Relaxed structures: PbI2

In PbI2, one Pb atom in 8 was replaced by Cu, In or Bi. All runs used one cell of 24 atoms, in which the atoms and the lattice relaxed.

Cu substituting for Pb in PbI2 (P63mc), 1 in 8, spin-polarized, relaxed in PBE+D3(BJ):
24
Lattice="8.9987 0 0 -4.4993 7.8045 0.0936 0 0.1655 13.9008" pbc="T T T"
Pb -2.252 6.463 0.116
I 2.247 3.845 1.926
I 6.746 3.777 1.982
I 0.002 7.808 1.989
I 4.491 7.808 1.989
I -2.252 6.387 5.054
I 2.247 6.629 5.114
I 0.368 2.484 5.381
I 4.125 2.484 5.381
Pb 6.746 1.402 6.969
Pb -0.028 5.318 6.988
Pb 4.522 5.318 6.988
Cu 2.247 1.686 7.191
I 0.355 0.303 8.587
I 4.139 0.303 8.587
I 2.247 3.962 8.882
I 6.746 3.971 8.897
I 6.746 1.425 11.94
I 2.247 1.414 12.019
I -0.014 5.413 12.023
I 4.507 5.413 12.023
Pb -0.012 2.75 13.884
Pb 4.506 2.75 13.884
Pb 2.247 6.656 13.965

In substituting for Pb in PbI2 (P63mc), 1 in 8, spin-polarized, relaxed in PBE+D3(BJ):
{"group": "P3m1", "cell": {"a": 9.074, "c": 13.999}, "sites": [["I", "1a", 0, 0, 0.865], ["I", "1b", "1/3", "2/3", 0.3643], ["I", "1c", "2/3", "1/3", 0.1373], ["I", "1c", "2/3", "1/3", 0.6356], ["I", "3d", 0.0001, 0.5001, 0.8636], ["I", "3d", 0.1628, 0.3256, 0.6328], ["I", "3d", 0.1667, 0.3334, 0.1353], ["I", "3d", 0.3253, 0.1627, 0.3676], ["In", "1a", 0, 0, 0.5004], ["Pb", "1b", "1/3", "2/3", 0.9993], ["Pb", "3d", 0.0001, 0.5, 0.5], ["Pb", "3d", 0.3341, 0.167, 0]]}

Bi substituting for Pb in PbI2 (P63mc), 1 in 8, spin-polarized, relaxed in PBE+D3(BJ):
{"group": "P3m1", "cell": {"a": 9.215, "c": 13.768}, "sites": [["Bi", "1a", 0, 0, 0.4983], ["I", "1a", 0, 0, 0.8656], ["I", "1b", "1/3", "2/3", 0.3655], ["I", "1c", "2/3", "1/3", 0.1368], ["I", "1c", "2/3", "1/3", 0.6352], ["I", "3d", 0.0014, 0.5007, 0.8644], ["I", "3d", 0.1641, 0.3282, 0.6314], ["I", "3d", 0.1661, 0.3322, 0.1349], ["I", "3d", 0.3302, 0.1651, 0.3683], ["Pb", "1b", "1/3", "2/3", 0.0003], ["Pb", "3d", 0.0001, 0.5001, 0.5004], ["Pb", "3d", 0.3341, 0.1671, 0]]}
